Orthorhombic TaPt from first principles

TaPt was derived from MoPt (Amm2) by replacing Mo by Ta.

Method
Structure relaxed by r2SCAN in our DFT code. Also run on that structure: PBEsol+SOC (VASP). Relaxed separately: PBEsol (our DFT code) and the machine-learned potential MACE-MPA-0.

Computing times, on virtual CPUs of a shared AMD EPYC server
Method | k-points | One run
r2SCAN (our DFT code) | 9×10×10 | 1.9 min on 1 CPU
PBEsol (our DFT code) | 9×10×10 | 63 s on 1 CPU
PBEsol+SOC (VASP) | 9×10×10 | not given
r2SCAN+rVV10 (VASP) | 9×10×10 | not given
OFR2 (VASP) | 9×10×10 | not given
MACE-MPA-0 | n/a | under 1 s on 1 CPU
One run is the wall time to compute the 6-atom cell from scratch, at fixed geometry with those k-points, plus any analysis of its bands, orbitals and charges, which differs between methods.

The density of states is a broadened average over interpolated bands, and can be 20% or more from the value at the Fermi level itself.

Structure
The crystal is orthorhombic (Amm2). Its primitive cell in JSON:
{"lattice_angstrom": [[4.6561, 0.0, 0.0], [0.0, 4.1485, 2.5685], [0.0, -4.1485, 2.5685]], "species": ["Ta", "Ta", "Ta", "Pt", "Pt", "Pt"], "fractional": [[0.0, 0.0678, 0.0678], [0.5, 0.9799, 0.6401], [0.5, 0.6401, 0.9799], [0.5, 0.328, 0.328], [0.0, 0.7022, 0.364], [0.0, 0.364, 0.7022]]}

Properties
Formation energy (eV/atom): r2SCAN gives −0.553, PBEsol gives −0.524, MACE-MPA-0 gives −0.522
Volume per atom (Å³): r2SCAN gives 16.54, PBEsol gives 16.25, MACE-MPA-0 gives 16.67
Bulk modulus (GPa): PBEsol gives 250, MACE-MPA-0 gives 245
Density of states at E_F (states/eV per atom): r2SCAN gives 0.74, PBEsol gives 0.88, PBEsol+SOC gives 0.82
Shear modulus (GPa): PBEsol gives 84, MACE-MPA-0 gives 75
Debye temperature from elasticity (K): PBEsol gives 277, MACE-MPA-0 gives 263
Highest phonon at Γ (cm⁻¹): r2SCAN gives 173, PBEsol gives 175, MACE-MPA-0 gives 135

It has no band gap in r2SCAN, and the states at the Fermi level are mainly Ta d and Pt d.

Stability
At 0 K, r2SCAN finds no imaginary vibration at the zone centre.